Relaxed structures from a DFT study of In on Si's site in HfSiO4 (I41/amd)

They can include metastable forms and reference structures, such as a clean host or a free molecule. Learned potentials proposed many of the starting structures, and made any amorphous part.

A periodic cell (Hf16InO64Si15, charge -1), relaxed in r2SCAN:
96
Lattice="6.5812 -6.5812 5.9708 6.5812 6.5812 5.9708 -6.5812 -6.5812 5.9708" pbc="T T T"
O -1.211 -1.589 2.652
O 1.222 -1.597 2.653
Si 0.006 -1.625 3.725
Hf 3.304 1.648 3.804
O 3.299 -2.854 4.153
O 3.325 -0.426 4.151
O 0.003 -2.862 4.787
O 0.007 -0.445 4.844
Hf 0.003 -4.933 5.223
Si 3.3 -1.637 5.223
O -4.484 -4.928 5.602
O 4.494 -4.938 5.605
O -2.067 -4.934 5.659
O 2.076 -4.933 5.657
O 4.534 1.65 5.664
O 2.093 1.649 5.804
O 2.085 -1.641 6.296
O 4.511 -1.609 6.296
Hf 6.586 -1.634 6.641
Hf 6.586 4.927 6.641
Si -3.303 -4.932 6.721
Si 3.311 -4.933 6.721
Hf 0.005 -1.652 6.691
O 6.599 -6.272 6.806
O 6.581 -3.595 6.809
Si 3.346 1.649 6.783
O 0.006 -6.141 7.105
O 0.005 -3.724 7.106
O 6.585 0.436 7.147
O 6.585 2.86 7.148
O -3.336 -6.15 7.792
O 3.34 -6.149 7.795
O -3.332 -3.717 7.796
O 3.342 -3.716 7.794
O 3.371 0.424 7.845
O 3.371 2.874 7.844
Hf -3.298 -8.21 8.212
Hf 3.308 -8.21 8.21
Si 0.004 -4.933 8.195
In 6.58 -4.931 8.209
Hf 3.308 -1.654 8.207
Si 6.586 1.648 8.223
O -1.22 -8.147 8.573
O 1.23 -8.147 8.573
O -1.22 -1.719 8.573
O 1.228 -1.716 8.573
O 5.369 -1.688 8.624
O 7.802 -1.689 8.623
O -1.208 -4.934 9.27
O 1.217 -4.932 9.27
O 5.377 1.648 9.312
O 7.795 1.647 9.313
Si 0.005 -8.171 9.634
O 5.247 -4.939 9.61
O 7.924 -4.932 9.609
Si 0.004 -1.694 9.635
Si 6.585 -1.658 9.696
Hf 3.307 1.649 9.724
Hf 9.866 1.65 9.724
Hf 3.286 -4.932 9.778
O 3.298 -9.433 10.12
O 3.263 -7.006 10.123
O 3.266 -2.856 10.119
O 9.906 -2.856 10.122
O 3.292 -0.431 10.122
O 9.878 -0.433 10.12
O 0.006 -9.424 10.614
O 0.001 -0.442 10.615
O 0.006 -6.983 10.752
O 0.004 -2.883 10.752
O 6.586 -2.841 10.813
O 6.586 -0.424 10.761
Hf 0.005 -11.511 11.117
Si 3.291 -8.219 11.194
Hf 0.004 -4.934 11.194
Si 3.291 -1.647 11.194
Si 9.881 -1.646 11.195
Hf 6.584 -4.934 11.27
O 2.055 -4.931 11.637
O 4.494 -4.929 11.776
O 2.08 -8.197 12.266
O 4.506 -8.221 12.266
O 2.081 -1.675 12.267
O 11.092 -1.67 12.268
O 4.505 -1.644 12.267
O 8.666 -1.643 12.267
Hf 6.585 -1.631 12.666
Si 3.242 -4.932 12.756
O 6.584 -6.168 13.133
O 6.586 -3.697 13.132
O 3.219 -6.159 13.815
O 3.219 -3.707 13.817
Hf 3.282 -8.237 14.176
Si 6.586 -4.932 14.181
O 5.35 -4.932 15.228
O 7.823 -4.933 15.227

A periodic cell (Hf16InO64Si15, charge +1), relaxed in r2SCAN:
96
Lattice="6.5812 -6.5812 5.9708 6.5812 6.5812 5.9708 -6.5812 -6.5812 5.9708" pbc="T T T"
O -1.251 -1.749 2.71
O 1.19 -1.601 2.683
O 1.437 1.408 3.658
Si -0.024 -1.658 3.772
Hf 3.433 1.583 3.881
O 3.269 -2.889 4.13
O 3.329 -0.472 4.156
O 0.005 -2.894 4.826
O -0.043 -0.488 4.898
Hf 0.003 -4.938 5.222
Si 3.249 -1.679 5.223
O 4.436 -5.013 5.532
O -2.164 -4.93 5.622
O 2.041 -4.93 5.622
O 4.606 1.634 5.697
O 2.167 1.635 5.802
O -4.733 -4.984 5.952
O 2.048 -1.681 6.324
O 4.459 -1.57 6.284
Hf 6.506 -1.519 6.57
Si 3.278 -4.96 6.674
Si -3.307 -4.997 6.756
O 6.202 -3.505 6.785
Hf -0.013 -1.652 6.757
Si 3.408 1.635 6.798
Hf 6.527 4.976 6.828
O -0.016 -6.135 7.098
O -0.008 -3.709 7.134
O 6.644 0.489 7.118
O 6.607 2.916 7.145
O 6.085 -6.025 7.649
O 3.211 -6.182 7.742
O -3.197 -6.185 7.836
O -3.422 -3.757 7.838
O 3.341 -3.743 7.757
O 3.371 0.422 7.866
O 3.386 2.857 7.854
In 7.391 -4.251 8.081
Hf -3.297 -8.244 8.202
Hf 3.274 -8.237 8.208
Si 0.045 -4.93 8.196
Hf 3.276 -1.659 8.216
Si 6.602 1.685 8.21
O -1.225 -8.164 8.548
O 1.215 -8.13 8.544
O 7.756 -1.877 8.587
O 5.334 -1.562 8.596
O -1.219 -1.579 8.675
O 1.201 -1.576 8.679
O 5.471 -5.402 8.9
O -1.142 -4.89 9.301
O 1.28 -4.922 9.256
O 5.391 1.641 9.299
O 7.814 1.653 9.279
Si -0.002 -8.113 9.602
Hf 3.353 -4.992 9.595
Si 6.529 -1.686 9.673
Hf 3.325 1.632 9.69
Hf 9.859 1.632 9.65
Si -0.005 -1.547 9.781
O 3.287 -7.046 10.101
O 3.296 -2.876 10.081
O 9.928 -2.887 10.123
O 9.803 -0.46 10.076
O 3.206 -9.486 10.155
O 3.227 -0.417 10.161
O 0.02 -9.353 10.609
O -0.008 -6.923 10.716
O 6.506 -2.976 10.665
O 0.006 -2.795 10.82
O 6.611 -0.479 10.756
O -0.036 -0.349 10.924
Hf -0.127 -11.356 11.111
Si 3.262 -8.25 11.202
Hf 6.732 -5.023 11.239
Hf 0.102 -4.848 11.185
Si 3.251 -1.672 11.193
Si 9.862 -1.665 11.187
O 4.586 -4.968 11.475
O 2.145 -4.929 11.564
O 4.496 -1.68 12.235
O 8.633 -1.716 12.238
O 4.477 -8.286 12.302
O 2.043 -8.209 12.276
O 2.049 -1.638 12.307
O 11.064 -1.632 12.291
Si 3.386 -4.943 12.61
Hf 6.565 -1.646 12.647
O 6.623 -6.144 13.13
O 6.631 -3.706 13.088
O 3.345 -6.159 13.711
O 3.357 -3.736 13.71
Hf 3.313 -8.21 14.18
Si 6.632 -4.906 14.179
O 5.377 -4.902 15.217
O 7.822 -4.914 15.294

A periodic cell (Hf16InO64Si15, charge +3), relaxed in r2SCAN:
96
Lattice="6.5812 -6.5812 5.9708 6.5812 6.5812 5.9708 -6.5812 -6.5812 5.9708" pbc="T T T"
O -1.201 -1.565 2.6
O 1.195 -1.6 2.609
Si -0.007 -1.615 3.718
Hf 3.398 1.536 3.881
O 3.274 -2.918 4.132
O 3.297 -0.5 4.158
O -0.02 -2.864 4.763
O -0.027 -0.435 4.826
Hf 0.024 -4.929 5.214
Si 3.24 -1.713 5.219
O 4.468 -5.077 5.554
O -2.132 -4.984 5.564
O 2.062 -4.939 5.626
O 2.156 1.614 5.742
O 4.588 1.595 5.685
O -4.727 -4.967 6.019
O 2.042 -1.697 6.313
O 4.459 -1.637 6.286
Hf 6.455 -1.5 6.633
Si -3.228 -5.053 6.723
Si 3.288 -4.978 6.696
Hf -0.008 -1.638 6.709
Hf 6.58 4.782 6.736
Si 3.379 1.622 6.773
O 6.106 -3.799 6.934
O -0.019 -6.147 7.105
O -0.046 -3.71 7.108
O 6.645 0.436 7.112
O 6.603 2.829 7.116
O -3.177 -6.208 7.833
O 3.233 -6.176 7.799
O -3.232 -3.759 7.777
O 3.315 -3.75 7.77
O 3.355 0.404 7.837
O 3.386 2.85 7.824
O 5.725 -5.227 7.955
In 7.823 -3.887 7.965
Hf -3.276 -8.271 8.196
Hf 3.271 -8.233 8.201
Si -0.015 -4.929 8.177
Hf 3.253 -1.68 8.218
Si 6.618 1.628 8.212
O -1.214 -8.243 8.595
O 1.215 -8.222 8.606
O 7.758 -1.821 8.59
O 5.349 -1.586 8.584
O -1.19 -1.574 8.667
O 1.215 -1.601 8.661
O 5.352 -4.99 9.201
O -1.185 -4.928 9.3
O 1.201 -4.918 9.263
O 5.4 1.622 9.269
O 7.824 1.631 9.274
O 7.957 -5.086 9.504
Hf 3.359 1.622 9.645
Si -0.004 -8.205 9.663
Hf 3.199 -4.958 9.68
Si 6.522 -1.653 9.701
Hf 9.859 1.617 9.666
Si 0.024 -1.586 9.759
O 3.275 -9.492 10.133
O 3.246 -7.045 10.129
O 3.288 -2.868 10.086
O 9.893 -2.898 10.097
O 9.829 -0.467 10.076
O 3.239 -0.416 10.149
O 6.537 -2.913 10.71
O -0.02 -9.407 10.768
O -0.018 -6.987 10.752
O 0.01 -2.849 10.787
O 6.609 -0.438 10.755
O 0.008 -0.404 10.925
Hf -0.097 -11.463 11.021
Hf 0.047 -4.913 11.147
Si 3.253 -8.272 11.207
Hf 6.713 -4.963 11.197
Si 3.28 -1.664 11.19
Si 9.868 -1.682 11.18
O 4.552 -4.957 11.507
O 2.1 -4.934 11.584
O 4.513 -1.671 12.248
O 2.022 -8.34 12.296
O 4.481 -8.231 12.291
O 2.068 -1.677 12.283
O 8.655 -1.687 12.261
O 11.096 -1.65 12.257
Si 3.362 -4.942 12.626
Hf 6.58 -1.65 12.667
O 6.636 -6.158 13.092
O 6.645 -3.715 13.072
O 3.31 -6.164 13.716
O 3.335 -3.747 13.728
Si 6.642 -4.928 14.137
Hf 3.401 -8.164 14.194
O 5.391 -4.934 15.194
O 7.82 -4.923 15.283

A periodic cell (Hf16InO64Si15, atomic moments summing to 0.9 μB), relaxed in r2SCAN:
96
Lattice="6.5812 -6.5812 5.9708 6.5812 6.5812 5.9708 -6.5812 -6.5812 5.9708" pbc="T T T"
O -1.196 -1.605 2.657
O 1.208 -1.611 2.658
Si 0.006 -1.643 3.755
Hf 3.307 1.648 3.798
O 3.294 -2.852 4.145
O 3.321 -0.428 4.148
O 0.005 -2.877 4.802
O 0.006 -0.449 4.847
Hf 0.005 -4.949 5.237
Si 3.3 -1.639 5.224
O -4.49 -4.918 5.593
O 4.506 -4.922 5.6
O -2.069 -4.937 5.657
O 2.08 -4.937 5.657
O 4.54 1.647 5.665
O 2.098 1.654 5.767
O 2.086 -1.642 6.302
O 4.516 -1.624 6.294
O 6.604 -6.358 6.642
Si -3.307 -4.931 6.715
Si 3.317 -4.931 6.716
Hf 0.006 -1.654 6.7
Hf 6.586 -1.64 6.662
O 6.591 -3.63 6.816
Si 3.34 1.648 6.772
Hf 6.587 4.791 6.764
O 0.005 -6.14 7.113
O 0.005 -3.72 7.115
O 6.586 0.401 7.144
O 6.586 2.797 7.17
O -3.35 -6.151 7.787
O 3.361 -6.15 7.789
O -3.327 -3.72 7.796
O 3.338 -3.72 7.797
O 3.353 0.423 7.836
O 3.373 2.872 7.836
In 6.571 -5.061 8.142
Hf -3.282 -8.213 8.209
Hf 3.293 -8.212 8.208
Si 0.003 -4.929 8.198
Hf 3.315 -1.657 8.209
Si 6.587 1.583 8.244
O -1.218 -8.144 8.569
O 1.229 -8.144 8.569
O -1.218 -1.714 8.59
O 1.229 -1.711 8.592
O 5.374 -1.692 8.616
O 7.799 -1.689 8.616
O -1.205 -4.922 9.281
O 1.211 -4.921 9.282
O 5.377 1.616 9.321
O 7.796 1.616 9.322
Si 0.005 -8.144 9.627
O 5.255 -4.966 9.572
O 7.908 -4.967 9.56
Si 0.004 -1.694 9.643
Si 6.587 -1.67 9.694
Hf 3.311 1.645 9.72
Hf 9.863 1.645 9.724
Hf 3.277 -4.932 9.773
O 3.302 -9.431 10.113
O 3.269 -7.009 10.12
O 3.271 -2.861 10.122
O 9.902 -2.863 10.123
O 3.275 -0.435 10.123
O 9.899 -0.435 10.123
O -0.011 -0.313 10.496
O 0.005 -9.393 10.619
O 0.005 -6.976 10.758
O 6.587 -2.858 10.798
O 0.006 -2.823 10.805
O 6.587 -0.44 10.765
Hf 0.008 -11.412 11.061
Si 3.293 -8.221 11.195
Hf 0.002 -4.952 11.189
Si 3.277 -1.651 11.199
Si 9.898 -1.651 11.198
Hf 6.586 -4.936 11.257
O 2.049 -4.933 11.636
O 4.491 -4.926 11.745
O 2.077 -8.207 12.264
O 4.506 -8.222 12.273
O 2.057 -1.685 12.27
O 11.117 -1.682 12.271
O 4.495 -1.645 12.271
O 8.679 -1.644 12.27
Si 3.248 -4.933 12.746
Hf 6.587 -1.631 12.651
O 6.587 -6.167 13.127
O 6.588 -3.689 13.104
O 3.234 -6.158 13.809
O 3.216 -3.71 13.811
Hf 3.276 -8.238 14.181
Si 6.587 -4.917 14.153
O 5.351 -4.889 15.204
O 7.822 -4.89 15.205

A periodic cell (Hf16InO64Si15, charge +2, atomic moments summing to 0.9 μB), relaxed in r2SCAN:
96
Lattice="6.5812 -6.5812 5.9708 6.5812 6.5812 5.9708 -6.5812 -6.5812 5.9708" pbc="T T T"
O -1.209 -1.664 2.632
O 1.189 -1.577 2.618
Si -0.004 -1.638 3.735
Hf 3.408 1.561 3.887
O 3.271 -2.899 4.128
O 3.305 -0.484 4.149
O 0.012 -2.882 4.779
O -0.035 -0.466 4.855
Hf 0.024 -4.93 5.21
Si 3.242 -1.692 5.217
O 4.476 -5.05 5.56
O -2.143 -4.943 5.593
O 2.068 -4.927 5.631
O 4.596 1.612 5.687
O 2.159 1.633 5.776
O -4.725 -4.99 5.978
O 2.046 -1.689 6.319
O 4.457 -1.6 6.275
Hf 6.485 -1.558 6.555
Si -3.265 -5.02 6.736
Si 3.303 -4.962 6.696
Hf -0.008 -1.637 6.732
Hf 6.574 4.793 6.745
O 6.221 -3.591 6.794
Si 3.392 1.631 6.783
O -0.02 -6.129 7.085
O -0.028 -3.701 7.117
O 6.645 0.426 7.113
O 6.616 2.832 7.123
O -3.193 -6.193 7.83
O 3.232 -6.165 7.789
O -3.35 -3.752 7.805
O 3.349 -3.745 7.78
O 3.368 0.417 7.849
O 3.401 2.859 7.834
In 7.623 -4.056 8.028
O 5.85 -5.686 8.077
Hf -3.279 -8.255 8.192
Hf 3.279 -8.226 8.2
Si 0.001 -4.923 8.178
Hf 3.276 -1.664 8.213
Si 6.617 1.612 8.208
O -1.218 -8.174 8.543
O 1.225 -8.134 8.542
O 7.774 -1.872 8.592
O 5.347 -1.589 8.584
O -1.202 -1.57 8.672
O 1.212 -1.582 8.671
O 5.384 -5.191 9.244
O -1.178 -4.908 9.29
O 1.219 -4.918 9.258
O 5.402 1.623 9.28
O 7.825 1.626 9.278
Si 0.004 -8.13 9.591
O 7.984 -5.126 9.581
Hf 3.234 -4.961 9.675
Si 6.533 -1.669 9.675
Hf 3.35 1.632 9.662
Hf 9.867 1.624 9.667
Si 0.012 -1.554 9.771
O 3.245 -9.483 10.135
O 3.282 -7.039 10.115
O 3.287 -2.868 10.085
O 9.927 -2.892 10.111
O 9.822 -0.463 10.074
O 3.243 -0.411 10.152
O 0.021 -9.364 10.609
O -0.016 -6.95 10.713
O 6.528 -2.931 10.698
O 6.621 -0.454 10.741
O 0.008 -2.828 10.796
O -0.007 -0.376 10.94
Hf -0.096 -11.361 11.056
Si 3.268 -8.257 11.2
Hf 6.706 -4.987 11.223
Hf 0.063 -4.905 11.163
Si 3.272 -1.662 11.185
Si 9.879 -1.669 11.179
O 4.555 -4.943 11.524
O 2.11 -4.934 11.579
O 4.508 -1.67 12.233
O 8.66 -1.696 12.244
O 2.042 -8.261 12.274
O 4.488 -8.265 12.294
O 2.064 -1.668 12.285
O 11.096 -1.627 12.271
Si 3.358 -4.939 12.635
Hf 6.58 -1.642 12.636
O 6.627 -6.144 13.107
O 6.64 -3.7 13.083
O 3.319 -6.16 13.722
O 3.325 -3.737 13.73
Hf 3.356 -8.185 14.179
Si 6.638 -4.91 14.156
O 5.385 -4.914 15.202
O 7.83 -4.917 15.278

A periodic cell (Hf16InO64Si15, charge -3), relaxed in r2SCAN:
96
Lattice="6.5812 -6.5812 5.9708 6.5812 6.5812 5.9708 -6.5812 -6.5812 5.9708" pbc="T T T"
O -1.235 -1.587 2.64
O 1.209 -1.611 2.619
Si 0.001 -1.624 3.698
Hf 3.198 1.636 3.721
O 3.282 -2.868 4.128
O 3.33 -0.454 4.088
O 0.003 -2.867 4.75
O 0.041 -0.439 4.811
Hf -0.027 -4.959 5.179
Si 3.3 -1.641 5.185
O -2.085 -4.952 5.624
O -4.49 -4.947 5.58
O 2.033 -4.949 5.581
O 4.464 -4.933 5.618
O 2.201 1.509 5.648
O 4.606 1.649 5.641
O 2.085 -1.637 6.261
O 4.509 -1.631 6.265
Hf 6.598 -1.695 6.634
Hf 6.586 4.994 6.636
Si -3.316 -4.936 6.695
Si 3.235 -4.937 6.661
Hf 0.014 -1.626 6.671
Si 3.397 1.623 6.713
O 6.583 -6.219 6.925
O 6.594 -3.642 6.924
O -0.016 -6.168 7.087
O -0.004 -3.73 7.077
O 6.619 0.429 7.105
O 6.595 2.872 7.128
O 3.223 -6.164 7.726
O -3.319 -3.695 7.74
O 3.205 -3.706 7.721
O -3.345 -6.153 7.765
O 3.352 0.41 7.795
O 3.393 2.852 7.776
Hf 3.275 -8.244 8.148
Hf -3.318 -8.26 8.168
Si -0.047 -4.947 8.167
Hf 3.301 -1.657 8.171
Si 6.589 1.641 8.182
In 5.961 -4.925 8.443
O -1.207 -1.693 8.548
O -1.207 -8.267 8.562
O 1.221 -8.116 8.565
O 1.237 -1.712 8.575
O 5.373 -1.693 8.588
O 7.815 -1.659 8.615
O -1.255 -4.933 9.23
O 1.172 -4.94 9.26
O 5.364 1.627 9.265
O 7.782 1.592 9.28
O 7.8 -4.887 9.487
Si 0.012 -8.175 9.638
Hf 3.23 -4.983 9.647
Si 0.005 -1.682 9.631
Hf 9.879 1.658 9.63
Si 6.583 -1.672 9.673
Hf 3.222 1.633 9.668
O 3.182 -7.085 9.992
O 9.898 -0.424 10.049
O 3.279 -9.472 10.086
O 3.333 -2.873 10.067
O 9.885 -2.855 10.085
O 3.285 -0.449 10.074
O 0.053 -9.395 10.678
O -0.005 -6.972 10.726
O 0.007 -2.883 10.725
O -0.007 -0.459 10.666
O 6.564 -0.455 10.746
O 6.521 -2.87 10.787
Si 3.286 -8.23 11.133
Si 9.883 -1.629 11.139
Hf 0.005 -11.519 11.178
O 4.499 -5.296 11.19
Hf 0.086 -4.922 11.202
Si 3.294 -1.66 11.151
Hf 6.658 -4.92 11.347
O 2.215 -4.871 11.596
O 2.099 -8.186 12.24
O 4.52 -8.224 12.19
O 2.07 -1.658 12.209
O 11.085 -1.651 12.227
O 4.489 -1.627 12.247
O 8.664 -1.576 12.2
Si 3.633 -4.864 12.624
Hf 6.594 -1.723 12.665
O 5.213 -4.253 12.981
O 6.692 -6.181 13.142
O 7.315 -3.648 13.132
O 3.424 -6.129 13.707
O 3.071 -3.711 13.773
Hf 3.297 -8.196 14.123
Si 6.493 -4.788 14.082
O 7.762 -4.945 15.242
O 5.386 -4.888 15.33

A periodic cell (Hf16InO64Si15, charge -2, atomic moments summing to 0.7 μB), relaxed in r2SCAN:
96
Lattice="6.5812 -6.5812 5.9708 6.5812 6.5812 5.9708 -6.5812 -6.5812 5.9708" pbc="T T T"
O 0.594 0.272 0.67
O -1.217 -1.726 2.629
O 1.232 -1.634 2.66
Si -0.005 -1.627 3.708
Hf 3.208 1.645 3.764
O 3.309 -0.435 4.132
O 3.309 -2.865 4.164
O 0.018 -2.845 4.799
O -0.056 -0.423 4.808
Hf 0.025 -4.921 5.22
Si 3.299 -1.637 5.221
O -4.398 -4.761 5.531
O 4.528 -4.99 5.635
O 2.101 -4.945 5.648
O -2.025 -4.928 5.659
O 2.085 1.64 5.739
O 4.519 1.64 5.654
O 2.074 -1.615 6.284
O 4.504 -1.631 6.305
Hf 6.611 4.936 6.611
Si -3.284 -4.919 6.703
Si 3.322 -4.934 6.73
Hf 6.578 -1.757 6.685
Hf -0.006 -1.638 6.684
Si 3.326 1.64 6.751
O 6.573 -3.717 6.927
O 0.02 -6.138 7.119
O 0.024 -3.72 7.109
O 6.581 0.405 7.145
O 6.608 2.84 7.117
O -3.318 -6.166 7.743
O 3.302 -6.133 7.833
O -3.315 -3.729 7.806
O 3.293 -3.694 7.77
O 3.344 0.424 7.828
O 3.33 2.871 7.809
Hf -3.298 -8.227 8.201
Hf 3.311 -8.209 8.207
In 6.274 -5.369 8.194
Si -0.008 -4.924 8.208
Hf 3.289 -1.652 8.211
Si 6.601 1.632 8.201
O -1.243 -1.761 8.546
O -1.217 -8.187 8.589
O 1.228 -8.178 8.602
O 1.204 -1.673 8.574
O 7.79 -1.687 8.613
O 5.35 -1.677 8.66
O -1.232 -4.939 9.267
O 1.199 -4.92 9.291
O 5.389 1.663 9.294
O 7.807 1.655 9.301
O 7.832 -4.921 9.496
Si -0.035 -1.702 9.622
Si 0.001 -8.19 9.664
O 5.208 -4.495 9.673
Si 6.59 -1.648 9.704
Hf 9.89 1.636 9.729
Hf 3.327 1.673 9.7
Hf 3.281 -4.904 9.802
O 3.316 -9.405 10.081
O 3.306 -6.991 10.126
O 9.881 -2.863 10.135
O 3.194 -2.821 10.095
O 9.871 -0.442 10.11
O 3.27 -0.4 10.154
O -0.148 -0.449 10.587
O 0.013 -9.429 10.679
O 0.005 -2.881 10.748
O -0.005 -6.998 10.76
O 6.594 -0.395 10.752
O 6.69 -2.779 10.866
Hf 0.081 -11.524 11.142
Si 3.29 -8.216 11.186
Hf -0.019 -4.96 11.195
Hf 6.575 -4.87 11.223
Si 3.294 -1.645 11.194
Si 9.887 -1.641 11.197
O 2.056 -4.934 11.641
O 4.49 -5.007 11.781
O 4.533 -1.654 12.243
O 2.074 -8.226 12.256
O 4.495 -8.237 12.264
O 2.117 -1.79 12.285
O 8.688 -1.611 12.292
O 11.105 -1.628 12.267
Hf 6.605 -1.618 12.681
Si 3.24 -4.957 12.76
O 6.583 -6.171 13.123
O 6.596 -3.696 13.125
O 3.206 -6.18 13.821
O 3.259 -3.732 13.823
Hf 3.268 -8.253 14.177
Si 6.582 -4.938 14.172
O 5.35 -4.915 15.221
O 7.824 -4.942 15.222

A periodic cell (Hf16InO64Si15, atomic moments summing to 0.8 μB), relaxed in r2SCAN:
96
Lattice="6.5812 -6.5812 5.9708 6.5812 6.5812 5.9708 -6.5812 -6.5812 5.9708" pbc="T T T"
O -1.209 -1.614 2.646
O 1.218 -1.607 2.672
Si -0.005 -1.637 3.739
Hf 3.367 1.622 3.847
O 3.348 -0.453 4.149
O 3.294 -2.876 4.157
O -0.007 -2.877 4.796
O -0.057 -0.473 4.874
Hf -0.005 -4.941 5.227
Si 3.281 -1.654 5.227
O 4.461 -5.004 5.578
O -4.553 -4.936 5.675
O -2.099 -4.92 5.659
O 2.057 -4.942 5.66
O 4.55 1.634 5.686
O 2.107 1.663 5.83
O 2.061 -1.645 6.298
O 4.484 -1.58 6.302
Hf 6.557 -1.573 6.609
Si -3.314 -4.956 6.737
Si 3.298 -4.943 6.716
O 6.33 -3.544 6.745
Hf -0.013 -1.668 6.718
Hf 6.572 4.923 6.694
Si 3.361 1.649 6.805
O 6.578 -6.196 6.941
O -0.01 -6.146 7.105
O -0.004 -3.726 7.115
O 6.599 0.45 7.144
O 6.588 2.868 7.153
O -3.294 -6.175 7.797
O 3.322 -6.146 7.809
O -3.41 -3.751 7.83
O 3.333 -3.718 7.779
O 3.356 0.428 7.867
O 3.388 2.875 7.861
Hf -3.295 -8.226 8.212
Hf 3.302 -8.216 8.21
Si 0.012 -4.938 8.196
In 6.887 -4.619 8.21
Hf 3.293 -1.652 8.213
Si 6.579 1.655 8.229
O -1.217 -8.163 8.561
O 1.231 -8.125 8.562
O 7.766 -1.78 8.594
O -1.231 -1.688 8.616
O 1.213 -1.681 8.605
O 5.342 -1.645 8.629
O -1.192 -4.924 9.282
O 1.226 -4.931 9.271
O 5.371 1.636 9.318
O 7.79 1.645 9.31
O 5.323 -4.942 9.489
Si 0.007 -8.156 9.619
O 7.975 -5.16 9.675
Hf 3.285 -4.944 9.727
Si -0.003 -1.662 9.679
Si 6.562 -1.668 9.689
Hf 3.294 1.642 9.737
Hf 9.848 1.63 9.709
O 3.27 -9.438 10.125
O 3.295 -7.009 10.131
O 3.272 -2.87 10.115
O 9.899 -2.882 10.136
O 9.83 -0.457 10.096
O 3.263 -0.43 10.144
O 0.03 -9.409 10.594
O -0.008 -6.969 10.741
O -0.004 -0.425 10.711
O 0.003 -2.864 10.778
O 6.576 -2.9 10.758
O 6.602 -0.449 10.762
Hf -0.057 -11.476 11.103
Si 3.281 -8.229 11.203
Hf 0.026 -4.91 11.196
Si 3.278 -1.658 11.199
Si 9.871 -1.656 11.193
Hf 6.623 -4.989 11.294
O 2.073 -4.933 11.616
O 4.512 -4.94 11.688
O 4.48 -8.264 12.299
O 2.057 -8.205 12.264
O 2.064 -1.667 12.28
O 4.505 -1.669 12.255
O 8.661 -1.667 12.27
O 11.091 -1.638 12.265
Si 3.274 -4.939 12.717
Hf 6.579 -1.642 12.657
O 6.579 -6.171 13.138
O 6.587 -3.702 13.127
O 3.245 -6.167 13.78
O 3.254 -3.724 13.793
Hf 3.275 -8.245 14.186
Si 6.589 -4.929 14.182
O 5.347 -4.937 15.228
O 7.813 -4.934 15.242
